Relaxed structures: ZrPtS4

The Zr and Pt atoms of ZrPtS4 were arranged in different patterns on the sites that they share. All patterns used one cell of 24 atoms with 8 of these sites, and the atoms and the lattice relaxed.

ZrPtS4 (P2/m), relaxed in HSE06+D3 (VASP):
{"group": "P2/m", "cell": {"a": 5.907, "b": 3.598, "c": 5.914, "beta": 91.84}, "sites": [["Pt", "1f", 0, 0.5, 0.5], ["S", "2m", 0.2323, 0, 0.644], ["S", "2n", 0.2496, 0.5, 0.1837], ["Zr", "1a", 0, 0, 0]]}

ZrPtS4 (P2/c), relaxed in HSE06+D3 (VASP):
{"group": "P2/c", "cell": {"a": 6.102, "b": 6.927, "c": 6.12, "beta": 91.47}, "sites": [["Pt", "2f", 0.5, 0.1222, 0.75], ["S", "4g", 0.2656, 0.3651, 0.5869], ["S", "4g", 0.2674, 0.1037, 0.0573], ["Zr", "2f", 0.5, 0.3543, 0.25]]}

ZrPtS4 (P2/c), relaxed in rVV10 (our DFT code) (doubtful: it relaxed to a cell whose proportions differ from the given one's by over 8%):
{"group": "P2/c", "cell": {"a": 5.803, "b": 7.045, "c": 6.285, "beta": 91.38}, "sites": [["Pt", "2f", 0.5, 0.1347, 0.75], ["S", "4g", 0.2351, 0.372, 0.5733], ["S", "4g", 0.2671, 0.1067, 0.0703], ["Zr", "2f", 0.5, 0.3854, 0.25]]}

ZrPtS4 (P2/c), relaxed in r2SCAN+D3(BJ) (our DFT code):
{"group": "P2/c", "cell": {"a": 5.97, "b": 6.95, "c": 6.148, "beta": 91.75}, "sites": [["Pt", "2f", 0.5, 0.1232, 0.75], ["S", "4g", 0.2578, 0.3663, 0.5844], ["S", "4g", 0.2617, 0.1043, 0.0569], ["Zr", "2f", 0.5, 0.3561, 0.25]]}

ZrPtS4 (C2/m), relaxed in HSE06+D3 (VASP):
{"group": "C2/m", "cell": {"a": 12.104, "b": 13.962, "c": 8.573, "beta": 134.54}, "sites": [["Pt", "4f", 0.25, 0.25, 0.5], ["Pt", "4g", 0, 0.1251, 0], ["S", "4i", 0.184, 0, 0.1364], ["S", "4i", 0.2053, 0.5, 0.1707], ["S", "8j", 0.0444, 0.1351, 0.3189], ["S", "8j", 0.0526, 0.3697, 0.344], ["S", "8j", 0.2051, 0.2391, 0.18], ["Zr", "4g", 0, 0.3688, 0], ["Zr", "4i", 0.2418, 0, 0.4834]]}

ZrPtS4 (C2/m), relaxed in rVV10 (our DFT code):
{"group": "C2/m", "cell": {"a": 11.71, "b": 14.256, "c": 8.526, "beta": 133.16}, "sites": [["Pt", "4e", 0.25, 0.25, 0], ["Pt", "4h", 0, 0.3749, 0.5], ["S", "4i", 0.0399, 0, 0.3274], ["S", "4i", 0.0519, 0.5, 0.3576], ["S", "8j", 0.0314, 0.2592, 0.3209], ["S", "8j", 0.2051, 0.3716, 0.1593], ["S", "8j", 0.2182, 0.1342, 0.1814], ["Zr", "4h", 0, 0.129, 0.5], ["Zr", "4i", 0.2407, 0.5, 0.9814]]}

ZrPtS4 (C2/m), relaxed in r2SCAN+D3(BJ) (our DFT code):
{"group": "C2/m", "cell": {"a": 11.815, "b": 14.034, "c": 8.507, "beta": 133.93}, "sites": [["Pt", "4f", 0.25, 0.25, 0.5], ["Pt", "4g", 0, 0.1251, 0], ["S", "4i", 0.189, 0, 0.1379], ["S", "4i", 0.2097, 0.5, 0.1721], ["S", "8j", 0.0395, 0.1353, 0.318], ["S", "8j", 0.0495, 0.3707, 0.3432], ["S", "8j", 0.2084, 0.2395, 0.18], ["Zr", "4g", 0, 0.3698, 0], ["Zr", "4i", 0.2399, 0, 0.4807]]}

ZrPtS4 (P-1), relaxed in HSE06+D3 (VASP):
{"group": "P-1", "cell": {"a": 8.516, "b": 8.624, "c": 9.065, "alpha": 117.14, "beta": 115.71, "gamma": 90.68}, "sites": [["Pt", "2i", 0.1922, 0.9401, 0.1265], ["Pt", "2i", 0.4369, 0.1865, 0.6262], ["S", "2i", 0.0189, 0.6304, 0.8922], ["S", "2i", 0.0898, 0.0197, 0.8856], ["S", "2i", 0.1646, 0.2357, 0.6443], ["S", "2i", 0.2212, 0.6405, 0.6228], ["S", "2i", 0.2977, 0.8814, 0.3803], ["S", "2i", 0.3621, 0.244, 0.3733], ["S", "2i", 0.4134, 0.4961, 0.1478], ["S", "2i", 0.4803, 0.9075, 0.1435], ["Zr", "2i", 0.0777, 0.3085, 0.3894], ["Zr", "2i", 0.3103, 0.5861, 0.9042]]}

ZrPtS4 (P-1), relaxed in rVV10 (our DFT code):
{"group": "P-1", "cell": {"a": 8.503, "b": 8.546, "c": 9.082, "alpha": 115.64, "beta": 114.36, "gamma": 93.33}, "sites": [["Pt", "2i", 0.1919, 0.9389, 0.1252], ["Pt", "2i", 0.435, 0.1872, 0.6268], ["S", "2i", 0.0123, 0.6207, 0.8867], ["S", "2i", 0.0958, 0.0253, 0.8843], ["S", "2i", 0.1558, 0.2302, 0.6444], ["S", "2i", 0.2257, 0.6455, 0.6235], ["S", "2i", 0.2915, 0.8728, 0.3789], ["S", "2i", 0.3653, 0.2528, 0.374], ["S", "2i", 0.4086, 0.4872, 0.1446], ["S", "2i", 0.4869, 0.9135, 0.1411], ["Zr", "2i", 0.0776, 0.3092, 0.3923], ["Zr", "2i", 0.3095, 0.5868, 0.9052]]}

ZrPtS4 (P-1), relaxed in r2SCAN+D3(BJ) (our DFT code):
{"group": "P-1", "cell": {"a": 8.459, "b": 8.522, "c": 9.025, "alpha": 116.37, "beta": 114.99, "gamma": 92.16}, "sites": [["Pt", "2i", 0.192, 0.9396, 0.126], ["Pt", "2i", 0.4362, 0.1864, 0.6264], ["S", "2i", 0.0154, 0.6248, 0.8894], ["S", "2i", 0.0944, 0.0247, 0.8868], ["S", "2i", 0.1602, 0.2313, 0.6432], ["S", "2i", 0.2238, 0.6434, 0.6231], ["S", "2i", 0.2939, 0.8763, 0.3788], ["S", "2i", 0.3648, 0.2487, 0.3744], ["S", "2i", 0.4104, 0.4916, 0.1465], ["S", "2i", 0.4836, 0.9115, 0.1432], ["Zr", "2i", 0.0764, 0.3073, 0.3885], ["Zr", "2i", 0.3101, 0.5853, 0.9033]]}
